Relaxed structures: HfNb3CN2

In HfNb3CN2, one Nb atom in 15 (site 3 of 3) was replaced by V, Mo or Sb. All runs used one cell of 35 atoms, in which the atoms and the lattice relaxed.

HfNb3CN2 (C2), relaxed in r2SCAN:
{"group": "C2", "cell": {"a": 6.306, "b": 8.803, "c": 4.446, "beta": 134.82}, "sites": [["C", "2b", 0, 0.2523, 0.5], ["Hf", "2a", 0, 0.755, 0], ["N", "2a", 0, 0.9969, 0], ["N", "2b", 0, 0.7532, 0.5], ["Nb", "2a", 0, 0.2417, 0], ["Nb", "2b", 0, 0.0033, 0.5], ["Nb", "2b", 0, 0.4976, 0.5]]}

HfNb3CN2 (C2), relaxed in PBEsol:
{"group": "C2", "cell": {"a": 6.259, "b": 8.76, "c": 4.416, "beta": 134.86}, "sites": [["C", "2b", 0, 0.2521, 0.5], ["Hf", "2a", 0, 0.7561, 0], ["N", "2a", 0, 0.9977, 0], ["N", "2b", 0, 0.7529, 0.5], ["Nb", "2a", 0, 0.2403, 0], ["Nb", "2b", 0, 0.0026, 0.5], ["Nb", "2b", 0, 0.4984, 0.5]]}

HfNb3CN2 (C2), relaxed in HSE06:
{"group": "C2", "cell": {"a": 6.28, "b": 8.748, "c": 4.428, "beta": 134.82}, "sites": [["C", "2b", 0, 0.2521, 0.5], ["Hf", "2a", 0, 0.7551, 0], ["N", "2a", 0, 0.9973, 0], ["N", "2b", 0, 0.7531, 0.5], ["Nb", "2a", 0, 0.2417, 0], ["Nb", "2b", 0, 0.0031, 0.5], ["Nb", "2b", 0, 0.4976, 0.5]]}

HfNb3CN2 (C2), relaxed in HSE03:
{"group": "C2", "cell": {"a": 6.282, "b": 8.756, "c": 4.429, "beta": 134.82}, "sites": [["C", "2b", 0, 0.2521, 0.5], ["Hf", "2a", 0, 0.7553, 0], ["N", "2a", 0, 0.9975, 0], ["N", "2b", 0, 0.7531, 0.5], ["Nb", "2a", 0, 0.2414, 0], ["Nb", "2b", 0, 0.0031, 0.5], ["Nb", "2b", 0, 0.4976, 0.5]]}

V substituting for Nb (site 3 of 3) in HfNb3CN2 (C2), 1 in 15, relaxed in r2SCAN:
35
Lattice="6.648 -2.2346 -4.3809 -6.648 2.2346 -4.3809 2.2154 6.702 4.3809" pbc="T T T"
N 2.216 0 -6.668
Hf 0.025 0.001 -6.631
C -0.001 2.233 -6.592
V -4.432 2.234 -4.453
N -6.579 2.235 -4.364
N -2.285 2.234 -4.364
Nb -0.003 2.229 -4.405
Nb -2.225 4.464 -4.362
Nb 2.224 4.473 -4.362
Nb 2.216 0 -4.338
N 2.208 2.236 -4.347
Hf -2.241 2.233 -2.25
N -0.003 2.235 -2.216
Hf 2.218 2.234 -2.221
N 4.43 2.235 -2.211
Hf 6.648 2.233 -2.226
C -2.218 4.465 -2.208
C 2.218 4.472 -2.208
Hf -2.218 6.703 -2.221
N 0.002 6.701 -2.216
Nb 0.003 0.007 -2.116
C 2.216 0 -2.138
Nb 4.429 -0.007 -2.116
Nb -4.435 4.444 -2.118
Nb 0 4.468 -2.128
Nb 4.434 4.492 -2.118
Nb 0.002 2.229 0.015
Nb -2.22 4.47 -0.023
N 0 4.468 0.027
Nb 2.22 4.467 -0.023
N 4.439 4.465 0.034
Nb 6.65 4.472 -0.024
Nb -0.003 6.707 0.015
N 2.218 4.467 2.17
C 0 6.704 2.17

V substituting for Nb (site 3 of 3) in HfNb3CN2 (C2), 1 in 15, relaxed in PBEsol:
35
Lattice="6.6027 -2.2172 -4.3599 -6.6027 2.2172 -4.3599 2.2002 6.6496 4.3599" pbc="T T T"
Hf 0.022 0.001 -6.605
N 2.201 0 -6.63
C -0.002 2.215 -6.558
V -4.402 2.217 -4.42
Nb -0.006 2.213 -4.379
Nb 2.201 0 -4.328
N -6.533 2.217 -4.347
N -2.271 2.217 -4.347
N 2.192 2.218 -4.334
Nb -2.211 4.429 -4.348
Nb 2.21 4.437 -4.348
Hf -2.223 2.216 -2.245
N -0.004 2.217 -2.203
Hf 2.201 2.215 -2.22
N 4.399 2.217 -2.2
Hf 6.602 2.216 -2.225
C -2.203 4.431 -2.197
C 2.203 4.436 -2.197
N 0.003 6.649 -2.203
Hf -2.202 6.651 -2.22
Nb 0.005 0.005 -2.092
C 2.201 0 -2.133
Nb 4.396 -0.006 -2.092
Nb -4.404 4.413 -2.099
Nb 0 4.433 -2.104
Nb 4.404 4.453 -2.099
Nb 0.005 2.211 0.009
Nb -2.205 4.435 -0.018
N 0 4.433 0.02
Nb 2.205 4.432 -0.018
N 4.41 4.431 0.026
Nb 6.608 4.436 -0.019
Nb -0.006 6.655 0.009
N 2.202 4.432 2.16
C 0.001 6.651 2.162

V substituting for Nb (site 3 of 3) in HfNb3CN2 (C2), 1 in 15, relaxed in HSE06:
35
Lattice="6.6212 -2.2248 -4.3545 -6.6212 2.2248 -4.3545 2.2065 6.6724 4.3545" pbc="T T T"
Hf 0.023 0.002 -6.59
N 2.207 0 -6.633
C 0 2.224 -6.55
V -4.414 2.225 -4.433
Nb -0.002 2.216 -4.377
Nb 2.207 0 -4.308
N -6.555 2.225 -4.343
N -2.274 2.224 -4.343
N 2.201 2.227 -4.324
Nb -2.224 4.442 -4.334
Nb 2.224 4.455 -4.334
Hf -2.23 2.223 -2.236
N -0.002 2.225 -2.205
Hf 2.209 2.226 -2.21
N 4.413 2.225 -2.197
Hf 6.621 2.224 -2.211
C -2.209 4.444 -2.194
C 2.208 4.453 -2.194
Hf -2.21 6.671 -2.21
N 0.001 6.671 -2.205
Nb -0.002 0.007 -2.105
C 2.207 0 -2.116
Nb 4.416 -0.007 -2.105
Nb -4.418 4.421 -2.101
Nb 0 4.448 -2.111
Nb 4.417 4.476 -2.101
Nb 0.007 2.219 0.013
Nb -2.212 4.45 -0.021
N 0 4.448 0.024
Nb 2.211 4.447 -0.021
N 4.42 4.445 0.03
Nb 6.623 4.456 -0.022
Nb -0.008 6.678 0.013
N 2.208 4.447 2.157
C -0.001 6.673 2.159

Mo substituting for Nb (site 3 of 3) in HfNb3CN2 (C2), 1 in 15, relaxed in r2SCAN:
35
Lattice="6.6609 -2.2344 -4.3882 -6.6609 2.2344 -4.3882 2.2203 6.7031 4.3882" pbc="T T T"
Hf 0.017 0.001 -6.63
N 2.22 0 -6.615
C 0.002 2.232 -6.602
Mo -4.441 2.234 -4.474
N -6.635 2.235 -4.368
N -2.246 2.234 -4.368
Nb 0.009 2.236 -4.411
N 2.217 2.234 -4.36
Nb -2.234 4.468 -4.366
Nb 2.234 4.47 -4.366
Nb 2.22 0 -4.331
C 2.22 0 -2.209
Hf -2.237 2.233 -2.241
N 0 2.233 -2.218
Hf 2.223 2.237 -2.222
N 4.437 2.23 -2.215
Hf 6.661 2.234 -2.23
C -2.223 4.462 -2.212
C 2.223 4.476 -2.212
Hf -2.223 6.7 -2.222
N 0 6.704 -2.218
Nb 4.456 -0.002 -2.119
Nb -4.445 4.449 -2.139
Nb 0 4.469 -2.13
Nb 4.445 4.489 -2.139
Nb 0.015 2.229 0.017
Nb -2.222 4.483 -0.026
N 0 4.469 0.028
Nb 2.222 4.455 -0.026
N 4.444 4.469 0.028
Nb 6.652 4.467 -0.023
Nb -0.015 6.709 0.017
N 2.224 4.473 2.173
C -0.002 6.706 2.175
Nb 2.205 6.705 2.27

Mo substituting for Nb (site 3 of 3) in HfNb3CN2 (C2), 1 in 15, relaxed in PBEsol:
35
Lattice="6.6153 -2.2178 -4.3655 -6.6153 2.2178 -4.3655 2.2048 6.6526 4.3655" pbc="T T T"
Hf 0.013 0.001 -6.602
N 2.205 0 -6.584
C 0.001 2.215 -6.566
N -6.587 2.218 -4.351
Mo -4.41 2.218 -4.432
N -2.233 2.218 -4.351
Nb 0.006 2.218 -4.384
Nb -2.22 4.433 -4.352
Nb 2.22 4.437 -4.352
Nb 2.205 0 -4.325
N 2.201 2.218 -4.345
C 2.205 0 -2.191
Hf -2.218 2.217 -2.237
N -0.001 2.217 -2.205
Hf 2.206 2.22 -2.221
N 4.407 2.215 -2.203
Hf 6.615 2.217 -2.227
C -2.208 4.43 -2.2
C 2.208 4.441 -2.2
Hf -2.206 6.65 -2.221
N 0 6.654 -2.205
Nb 4.42 -0.001 -2.097
Nb -4.414 4.42 -2.113
Nb 0 4.435 -2.105
Nb 4.413 4.45 -2.113
Nb 0.014 2.212 0.011
Nb -2.208 4.442 -0.02
N 0 4.435 0.021
Nb 2.208 4.428 -0.02
N 4.414 4.435 0.021
Nb 6.609 4.435 -0.019
Nb -0.014 6.658 0.011
N 2.208 4.437 2.163
C -0.001 6.655 2.165
Nb 2.195 6.653 2.268

Mo substituting for Nb (site 3 of 3) in HfNb3CN2 (C2), 1 in 15, relaxed in HSE06:
35
Lattice="6.6335 -2.2242 -4.3618 -6.6335 2.2242 -4.3618 2.2115 6.6736 4.3618" pbc="T T T"
Hf 0.018 0.001 -6.589
N 2.211 0 -6.575
C 0.003 2.222 -6.56
Mo -4.422 2.224 -4.448
Nb 0.008 2.225 -4.382
Nb 2.211 0 -4.301
N -6.607 2.224 -4.346
N -2.237 2.224 -4.346
N 2.208 2.225 -4.339
Nb -2.227 4.448 -4.339
Nb 2.228 4.45 -4.339
C 2.211 0 -2.199
Hf -2.23 2.223 -2.227
N 0.001 2.223 -2.206
Hf 2.215 2.226 -2.209
N 4.419 2.22 -2.202
Hf 6.634 2.225 -2.218
C -2.213 4.442 -2.198
C 2.214 4.456 -2.198
Hf -2.215 6.672 -2.209
N 0 6.674 -2.206
Nb 4.439 -0.001 -2.105
Nb -4.427 4.425 -2.126
Nb 0 4.449 -2.112
Nb 4.428 4.473 -2.126
Nb 0.019 2.217 0.016
N 0 4.449 0.025
Nb 2.213 4.433 -0.025
N 4.426 4.449 0.023
Nb 6.626 4.448 -0.021
Nb -2.213 4.465 -0.025
Nb -0.018 6.681 0.016
N 2.215 4.453 2.16
C -0.002 6.676 2.163
Nb 2.195 6.675 2.257

Sb substituting for Nb (site 3 of 3) in HfNb3CN2 (C2), 1 in 15, relaxed in r2SCAN:
35
Lattice="6.7461 -2.2291 -4.4403 -6.7461 2.2291 -4.4403 2.2455 6.6778 4.4403" pbc="T T T"
C 0.034 2.226 -6.69
N 2.248 -0.001 -6.509
Sb -4.498 2.228 -4.559
Nb 0.072 2.232 -4.477
Nb 2.248 -0.001 -4.391
N -2.062 2.226 -4.424
N 2.29 2.238 -4.39
Nb -2.213 4.442 -4.417
Nb 2.21 4.463 -4.417
C 2.248 -0.001 -2.288
Hf -2.234 2.229 -2.269
N 0.01 2.235 -2.252
Hf 2.258 2.234 -2.256
Hf 6.744 2.223 -2.272
Hf -2.262 6.671 -2.256
N -0.014 6.67 -2.252
Hf 2.23 6.676 -2.269
Nb 4.568 -0.003 -2.21
N 4.504 2.235 -2.249
C -2.251 4.449 -2.241
Nb -0.002 4.452 -2.165
C 2.247 4.456 -2.241
Nb -4.5 4.431 -2.092
Nb 4.496 4.474 -2.092
Nb -0.077 2.23 0.014
Nb 2.243 4.445 -0.028
Nb 6.67 4.443 -0.037
Nb -2.247 4.46 -0.028
N -0.002 4.452 0.016
N 8.804 4.45 0.017
Nb 0.074 6.675 0.014
N 4.452 4.438 0.05
N 2.239 4.441 2.192
C -0.038 6.679 2.191
Nb 2.174 6.679 2.23

Sb substituting for Nb (site 3 of 3) in HfNb3CN2 (C2), 1 in 15, relaxed in PBEsol:
35
Lattice="6.7021 -2.2126 -4.4133 -6.7021 2.2126 -4.4133 2.2306 6.6276 4.4133" pbc="T T T"
C 0.033 2.209 -6.644
N 2.234 -0.001 -6.476
Sb -4.468 2.212 -4.506
Nb 2.234 -0.001 -4.373
N -2.041 2.21 -4.402
Nb 0.08 2.212 -4.443
N 2.279 2.221 -4.374
Nb -2.208 4.408 -4.402
Nb 2.204 4.43 -4.402
C 2.234 -0.001 -2.277
Hf -2.215 2.211 -2.262
Hf 2.243 2.213 -2.252
Hf 6.7 2.206 -2.265
Hf -2.247 6.625 -2.252
Hf 2.211 6.627 -2.262
Nb 4.531 -0.003 -2.17
N 0.009 2.218 -2.24
N 4.476 2.217 -2.234
C -2.234 4.416 -2.223
C 2.23 4.422 -2.223
N -0.013 6.621 -2.24
Nb -4.465 4.399 -2.077
Nb -0.002 4.419 -2.137
Nb 4.461 4.439 -2.077
Nb -0.061 2.21 0.004
Nb -2.23 4.427 -0.021
N -0.002 4.419 0.011
Nb 2.226 4.412 -0.021
N 4.419 4.405 0.039
Nb 6.618 4.413 -0.03
N 8.739 4.416 0.011
Nb 0.057 6.628 0.004
N 2.222 4.409 2.18
C -0.038 6.629 2.182
Nb 2.167 6.629 2.243

Sb substituting for Nb (site 3 of 3) in HfNb3CN2 (C2), 1 in 15, relaxed in HSE06:
35
Lattice="6.7185 -2.2203 -4.4105 -6.7185 2.2203 -4.4105 2.2354 6.6486 4.4105" pbc="T T T"
C 0.034 2.217 -6.645
N 2.239 -0.001 -6.454
Sb -4.479 2.219 -4.518
Nb 2.239 -0.001 -4.354
N -2.054 2.216 -4.401
Nb 0.074 2.222 -4.448
N 2.278 2.228 -4.366
Nb -2.206 4.424 -4.387
Nb 2.201 4.443 -4.387
C 2.239 -0.001 -2.266
Hf -2.226 2.219 -2.258
Hf 6.716 2.213 -2.258
Hf 2.221 6.647 -2.258
Nb 4.553 -0.004 -2.188
N 0.01 2.227 -2.24
Hf 2.249 2.224 -2.234
N 4.486 2.225 -2.235
C -2.241 4.431 -2.223
Nb -0.002 4.433 -2.153
C 2.236 4.436 -2.223
Hf -2.254 6.643 -2.234
N -0.015 6.64 -2.24
Nb -4.481 4.41 -2.087
Nb 4.476 4.456 -2.087
Nb -0.074 2.22 0.014
Nb -2.241 4.446 -0.026
N -0.002 4.433 0.009
Nb 2.236 4.42 -0.026
N 4.436 4.418 0.044
Nb 6.64 4.424 -0.037
N 8.767 4.43 0.009
Nb 0.069 6.647 0.014
N 2.228 4.421 2.176
C -0.039 6.649 2.176
Nb 2.161 6.65 2.222

Sb substituting for Nb (site 3 of 3) in HfNb3CN2 (C2), 1 in 15, relaxed in HSE03:
35
Lattice="6.7218 -2.2211 -4.4153 -6.7218 2.2211 -4.4153 2.2369 6.652 4.4153" pbc="T T T"
C 0.034 2.218 -6.651
N 2.24 -0.001 -6.461
Sb -4.482 2.22 -4.524
Nb 0.075 2.223 -4.452
Nb 2.24 -0.001 -4.36
N -2.052 2.218 -4.406
N 2.28 2.229 -4.373
Nb -2.208 4.426 -4.393
Nb 2.203 4.445 -4.393
C 2.24 -0.001 -2.27
Hf -2.227 2.22 -2.262
Hf 6.72 2.214 -2.263
Hf 2.222 6.65 -2.262
Nb 4.554 -0.004 -2.186
N 0.009 2.228 -2.242
Hf 2.25 2.224 -2.241
N 4.488 2.226 -2.237
C -2.242 4.433 -2.225
C 2.237 4.438 -2.225
Hf -2.254 6.647 -2.241
N -0.014 6.643 -2.242
Nb -4.483 4.413 -2.086
Nb -0.002 4.435 -2.15
Nb 4.479 4.458 -2.086
Nb -0.072 2.221 0.012
Nb -2.241 4.448 -0.026
N -0.002 4.435 0.009
Nb 2.236 4.423 -0.026
N 4.437 4.421 0.043
Nb 6.643 4.427 -0.036
N 8.769 4.432 0.01
Nb 0.067 6.65 0.012
N 2.229 4.424 2.179
C -0.039 6.653 2.18
Nb 2.163 6.653 2.229
